Hf2NbGeO8 (Cmmm)

Hf2NbGeO8 was built from Hf2TiGeO8 (Cmmm; itself made from TiO2 by substitution) by replacing Ti by Nb.

We optimised the atoms and lattice with plane-wave r2SCAN in VASP, keeping the symmetry. For comparison we relaxed it with PBEsol (VASP) and the machine-learned potential MACE-MPA-0.

Computing times, on virtual CPUs of a shared Intel Xeon server
Method | k-points | One run
r2SCAN (VASP) | 7×7×5 | 4.2 min on 2 CPUs
PBEsol (VASP) | 7×7×5 | 4.9 min on 1 CPU
r2SCAN+rVV10 (VASP) | 7×7×5 | 4.7 min on 2 CPUs
MACE-MPA-0 | n/a | 1 s on 1 CPU
One run is the wall time to compute the 12-atom cell from scratch, at fixed geometry with those k-points, plus any analysis of its bands, orbitals and charges, which differs between methods.

The density of states is a broadened average over interpolated bands, and can be 20% or more from the value at the Fermi level itself. A review of the runs doubts the band gap and density of states from r2SCAN (VASP), PBEsol (VASP) and r2SCAN+rVV10 (VASP), as a missing or small moment may come from starting with too little spin, or none.

The crystal is orthorhombic (Cmmm). Its primitive cell in extended XYZ format, in Å:
12
Lattice="3.3279 -3.3249 0 3.3279 3.3249 0 0 0 6.2816" pbc="T T T"
O 3.328 1.333 0
O 5.411 0 4.646
O 1.244 0 4.646
O 3.328 -1.333 0
O 3.328 1.355 3.141
O 5.411 0 1.636
O 1.244 0 1.636
O 3.328 -1.355 3.141
Nb 0 0 0
Ge 0 0 3.141
Hf 3.328 0 4.676
Hf 3.328 0 1.605

Formation energy (eV/atom): r2SCAN gives −3.065, PBEsol gives −2.889, MACE-MPA-0 gives −2.906
Volume per atom (Å³): r2SCAN gives 11.58, PBEsol gives 11.60, MACE-MPA-0 gives 12.00
Bulk modulus (GPa): r2SCAN gives 214, PBEsol gives 193, MACE-MPA-0 gives 167
Density of states within 0.4 eV of E_F (states/eV per atom): r2SCAN gives 0.14, PBEsol gives 0.12
Shear modulus (GPa): r2SCAN gives 114, PBEsol gives 106, MACE-MPA-0 gives 86
Debye temperature from elasticity (K): r2SCAN gives 561, PBEsol gives 540, MACE-MPA-0 gives 490
Highest phonon at Γ (cm⁻¹): PBEsol gives 792, MACE-MPA-0 gives 695

It has no band gap in r2SCAN, and the states at the Fermi level are mainly Nb d.

At 0 K, PBEsol finds no imaginary vibration at the zone centre.